Relaxed structures: NpSn3

Biaxial strain was applied to NpSn3 in the (001) plane. Positive strain is tensile. The atoms and the rest of the lattice relaxed, so that the only stress is the imposed one.

NpSn3 (Pm-3m), spin-polarized, relaxed in LDA (our DFT code):
{"group": "Pm-3m", "cell": {"a": 4.527}, "sites": [["Np", "1a", 0, 0, 0], ["Sn", "3c", 0, 0.5, 0.5]]}

NpSn3 (Pm-3m), +1.5% biaxial strain in the (001) plane, spin-polarized, relaxed in PBEsol (VASP):
{"group": "P4/mmm", "cell": {"a": 4.635, "c": 4.497}, "sites": [["Np", "1a", 0, 0, 0], ["Sn", "1c", 0.5, 0.5, 0], ["Sn", "2e", 0, 0.5, 0.5]]}

NpSn3 (Pm-3m), +1.5% biaxial strain in the (001) plane, spin-polarized, relaxed in LDA (our DFT code):
{"group": "P4/mmm", "cell": {"a": 4.594, "c": 4.458}, "sites": [["Np", "1a", 0, 0, 0], ["Sn", "1c", 0.5, 0.5, 0], ["Sn", "2e", 0, 0.5, 0.5]]}

NpSn3 (Pm-3m), +1.5% biaxial strain in the (001) plane, spin-polarized, relaxed in r2SCAN (our DFT code):
{"group": "P4/mmm", "cell": {"a": 4.766, "c": 4.621}, "sites": [["Np", "1a", 0, 0, 0], ["Sn", "1c", 0.5, 0.5, 0], ["Sn", "2e", 0, 0.5, 0.5]]}

NpSn3 (Pm-3m), +3% biaxial strain in the (001) plane, spin-polarized, relaxed in PBEsol (VASP):
{"group": "P4/mmm", "cell": {"a": 4.703, "c": 4.427}, "sites": [["Np", "1a", 0, 0, 0], ["Sn", "1c", 0.5, 0.5, 0], ["Sn", "2e", 0, 0.5, 0.5]]}

NpSn3 (Pm-3m), +3% biaxial strain in the (001) plane, spin-polarized, relaxed in LDA (our DFT code):
{"group": "P4/mmm", "cell": {"a": 4.662, "c": 4.39}, "sites": [["Np", "1a", 0, 0, 0], ["Sn", "1c", 0.5, 0.5, 0], ["Sn", "2e", 0, 0.5, 0.5]]}

NpSn3 (Pm-3m), +3% biaxial strain in the (001) plane, spin-polarized, relaxed in r2SCAN (our DFT code):
{"group": "P4/mmm", "cell": {"a": 4.836, "c": 4.544}, "sites": [["Np", "1a", 0, 0, 0], ["Sn", "1c", 0.5, 0.5, 0], ["Sn", "2e", 0, 0.5, 0.5]]}

NpSn3 (Pm-3m), +4.5% biaxial strain in the (001) plane, spin-polarized, relaxed in PBEsol (VASP):
{"group": "P4/mmm", "cell": {"a": 4.772, "c": 4.358}, "sites": [["Np", "1a", 0, 0, 0], ["Sn", "1c", 0.5, 0.5, 0], ["Sn", "2e", 0, 0.5, 0.5]]}

NpSn3 (Pm-3m), +4.5% biaxial strain in the (001) plane, spin-polarized, relaxed in LDA (our DFT code):
{"group": "P4/mmm", "cell": {"a": 4.73, "c": 4.323}, "sites": [["Np", "1a", 0, 0, 0], ["Sn", "1c", 0.5, 0.5, 0], ["Sn", "2e", 0, 0.5, 0.5]]}

NpSn3 (Pm-3m), +4.5% biaxial strain in the (001) plane, spin-polarized, relaxed in r2SCAN (our DFT code):
{"group": "P4/mmm", "cell": {"a": 4.907, "c": 4.475}, "sites": [["Np", "1a", 0, 0, 0], ["Sn", "1c", 0.5, 0.5, 0], ["Sn", "2e", 0, 0.5, 0.5]]}

NpSn3 (Pm-3m), +4.5% biaxial strain in the (001) plane, other dimensions held, spin-polarized, relaxed in PBEsol (VASP):
{"group": "P4/mmm", "cell": {"a": 4.772, "c": 4.566}, "sites": [["Np", "1a", 0, 0, 0], ["Sn", "1c", 0.5, 0.5, 0], ["Sn", "2e", 0, 0.5, 0.5]]}

NpSn3 (Pm-3m), +4.5% biaxial strain in the (001) plane, other dimensions held, spin-polarized, relaxed in LDA (our DFT code):
{"group": "P4/mmm", "cell": {"a": 4.73, "c": 4.526}, "sites": [["Np", "1a", 0, 0, 0], ["Sn", "1c", 0.5, 0.5, 0], ["Sn", "2e", 0, 0.5, 0.5]]}

NpSn3 (Pm-3m), +4.5% biaxial strain in the (001) plane, other dimensions held, spin-polarized, relaxed in r2SCAN (our DFT code):
{"group": "P4/mmm", "cell": {"a": 4.907, "c": 4.695}, "sites": [["Np", "1a", 0, 0, 0], ["Sn", "1c", 0.5, 0.5, 0], ["Sn", "2e", 0, 0.5, 0.5]]}
